Computed properties of Y3Cu2AgAl3 (P-6)

This crystal was derived from YAgAl (P-62m) by replacing 66.7% of the Ag by Cu in an ordered pattern.

VASP relaxed the cell in r2SCAN, with PBE PAW potentials (Al, Cu, Y_sv, Ag), a 500 eV cutoff, Gaussian smearing of 0.1 eV. That geometry also served for vdW-DF3-opt1 (Quantum ESPRESSO). A copy was also relaxed with PBEsol (VASP) and the machine-learned potential PET-MAD-S 1.6.

Computing times, on virtual CPUs of a shared Intel Xeon server
Method | k-points | One run
r2SCAN (VASP) | 5×5×8 | not given
r2SCAN (GPAW) | 5×5×8 | 2.2 min on 6 CPUs
PBEsol (VASP) | 5×5×8 | not given
vdW-DF3-opt1 (Quantum ESPRESSO) | 5×5×8 | not given
PET-MAD-S 1.6 | n/a | under 1 s on 1 CPU
One run is the wall time to compute the 9-atom cell from scratch, at fixed geometry with those k-points, plus any analysis of its bands, orbitals and charges, which differs between methods.

vdW-DF3-opt1 is a nonlocal van der Waals functional of the third generation, whose exchange and kernel were fitted together to molecular dimers. The density of states is a broadened average over interpolated bands, and can be 20% or more from the value at the Fermi level itself.

The crystal is hexagonal (P-6). Its primitive cell in extended XYZ format, in Å:
9
Lattice="7.1376 0 0 -3.5688 6.1814 0 0 0 4.0327" pbc="T T T"
Al -0.8 1.421 2.016
Al -1.938 6.164 2.016
Al 2.738 4.778 2.016
Y -2.058 3.68 0
Y 0.647 6.123 0
Y 1.41 2.559 0
Cu 0 0 0
Cu 0 4.121 2.016
Ag 3.569 2.06 2.016

Property | r2SCAN | PBEsol | PET-MAD-S 1.6 | vdW-DF3-opt1
Formation energy (eV/atom) | −0.494 | −0.469 | −0.495 | n/a
Volume per atom (Å³) | 19.77 | 19.26 | 19.90 | n/a
Bulk modulus (GPa) | n/a | n/a | 78 | n/a
Density of states within 0.4 eV of E_F (states/eV per atom) | 0.52 | 0.58 | n/a | 0.58

It has no band gap in r2SCAN.

At 0 K, PET-MAD-S 1.6 finds no imaginary vibration in a supercell of 18 atoms. Its r2SCAN energy of mixing from YAgAl and YCuAl in the P-62m structure is −8 meV/atom.